Relaxed structures: V3Au

In V3Au, one Au atom in 8 was replaced by Fe or Co. All runs used one cell of 32 atoms, in which the atoms and the lattice relaxed.

Fe substituting for Au in V3Au (Pm-3n), 1 in 8, relaxed in r2SCAN:
{"group": "Im-3", "cell": {"a": 9.628}, "sites": [["Au", "6b", 0, 0, 0.5], ["Au", "8c", 0.25, 0.25, 0.25], ["Fe", "2a", 0, 0, 0], ["V", "24g", 0, 0.2406, 0.1207], ["V", "24g", 0, 0.2502, 0.374]]}

Fe substituting for Au in V3Au (Pm-3n), 1 in 8, relaxed in PBEsol:
{"group": "Im-3", "cell": {"a": 9.566}, "sites": [["Au", "6b", 0, 0, 0.5], ["Au", "8c", 0.25, 0.25, 0.25], ["Fe", "2a", 0, 0, 0], ["V", "24g", 0, 0.241, 0.1203], ["V", "24g", 0, 0.2502, 0.3745]]}

Fe substituting for Au in V3Au (Pm-3n), 1 in 8, relaxed in r2SCAN+rVV10:
{"group": "Im-3", "cell": {"a": 9.6}, "sites": [["Au", "6b", 0, 0, 0.5], ["Au", "8c", 0.25, 0.25, 0.25], ["Fe", "2a", 0, 0, 0], ["V", "24g", 0, 0.2408, 0.1208], ["V", "24g", 0, 0.2502, 0.3741]]}

Fe substituting for Au in V3Au (Pm-3n), 1 in 8, relaxed in HSE06:
{"group": "Im-3", "cell": {"a": 9.597}, "sites": [["Au", "6b", 0, 0, 0.5], ["Au", "8c", 0.25, 0.25, 0.25], ["Fe", "2a", 0, 0, 0], ["V", "24g", 0, 0.2384, 0.122], ["V", "24g", 0, 0.2497, 0.3751]]}

Co substituting for Au in V3Au (Pm-3n), 1 in 8, relaxed in r2SCAN:
{"group": "Im-3", "cell": {"a": 9.629}, "sites": [["Au", "6b", 0, 0, 0.5], ["Au", "8c", 0.25, 0.25, 0.25], ["Co", "2a", 0, 0, 0], ["V", "24g", 0, 0.2413, 0.1208], ["V", "24g", 0, 0.2499, 0.3742]]}

Co substituting for Au in V3Au (Pm-3n), 1 in 8, relaxed in PBEsol:
{"group": "Im-3", "cell": {"a": 9.567}, "sites": [["Au", "6b", 0, 0, 0.5], ["Au", "8c", 0.25, 0.25, 0.25], ["Co", "2a", 0, 0, 0], ["V", "24g", 0, 0.2415, 0.1204], ["V", "24g", 0, 0.2501, 0.3746]]}

Co substituting for Au in V3Au (Pm-3n), 1 in 8, relaxed in r2SCAN+rVV10:
{"group": "Im-3", "cell": {"a": 9.601}, "sites": [["Au", "6b", 0, 0, 0.5], ["Au", "8c", 0.25, 0.25, 0.25], ["Co", "2a", 0, 0, 0], ["V", "24g", 0, 0.2414, 0.121], ["V", "24g", 0, 0.25, 0.3743]]}

Co substituting for Au in V3Au (Pm-3n), 1 in 8, relaxed in HSE06:
{"group": "Im-3", "cell": {"a": 9.596}, "sites": [["Au", "6b", 0, 0, 0.5], ["Au", "8c", 0.25, 0.25, 0.25], ["Co", "2a", 0, 0, 0], ["V", "24g", 0, 0.2402, 0.1217], ["V", "24g", 0, 0.2495, 0.3747]]}
